Monoclinic InGaS2Se from first principles

The starting structure is that of Ga2S3 (Imm2), with 1/3 of the S replaced by Se and 1/2 of the Ga replaced by In in one ordered arrangement.

We optimised the atoms and lattice with plane-wave r2SCAN in VASP, keeping the symmetry. For comparison we relaxed it with the hybrid HSE06 (VASP) and PBEsol (GPAW).

Computing times, on virtual CPUs of a shared Intel Xeon server
Method | k-points | One run
r2SCAN (VASP) | 7×5×7 | not given
r2SCAN (GPAW) | 7×5×7 | 2.2 min on 6 CPUs
PBEsol (GPAW) | 7×5×7 | 1.9 min on 2 CPUs
MS2 (GPAW) | 7×5×7 | 4.6 min on 4 CPUs
TASK (GPAW) | 7×5×7 | 3.4 min on 2 CPUs
HSE12 (VASP) | 4×3×4 | not given
HSE06 (VASP) | 4×3×4 | not given
One run is the wall time to compute the 5-atom cell from scratch, at fixed geometry with those k-points, plus any analysis of its bands, orbitals and charges, which differs between methods. Semilocal runs correct the energies, forces and stresses of HSE06 (VASP) for a coarse k-mesh, and a single run's time leaves them out.

The formation energy's elemental references include the S8 molecule. The HSE06 k-mesh is coarse, which can put its gap about 0.05 eV off.

Property | Method and value
Band gap (eV) | r2SCAN gives 0.79, HSE06 gives 1.38, PBEsol gives 0.24
Formation energy (eV/atom) | r2SCAN gives −0.728, HSE06 gives −0.676, PBEsol gives −0.573
Volume per atom (Å³) | r2SCAN gives 25.17, HSE06 gives 25.48, PBEsol gives 24.32
Bulk modulus (GPa) | r2SCAN gives 30, PBEsol gives 29
Harmonic-mean electron mass (m_e) | r2SCAN gives 0.204, HSE06 gives 0.217
Harmonic-mean hole mass (m_e) | r2SCAN gives 0.90, HSE06 gives 0.86

In r2SCAN the gap is indirect; the valence edge is mainly Se p.

At 0 K, PBEsol finds no imaginary vibration at the zone centre.

data_InGaS2Se
_symmetry_space_group_name_H-M 'Cm'
_symmetry_Int_Tables_number 8
_cell_length_a 13.084
_cell_length_b 3.824
_cell_length_c 5.555
_cell_angle_alpha 90
_cell_angle_beta 115.11
_cell_angle_gamma 90
loop_
_atom_site_label
_atom_site_fract_x
_atom_site_fract_y
_atom_site_fract_z
S1 0.6622 0 0.4048
S2 0.3303 0 0.1182
Ga1 0.1602 0 0.154
Se1 0.0088 0 0.7364
In1 0.8385 0 0.8365

In has 3 S at 2.50 to 2.53 and 1 Se at 2.51 Å; Ga has 3 S at 2.32 to 2.36 and 1 Se at 2.33 Å.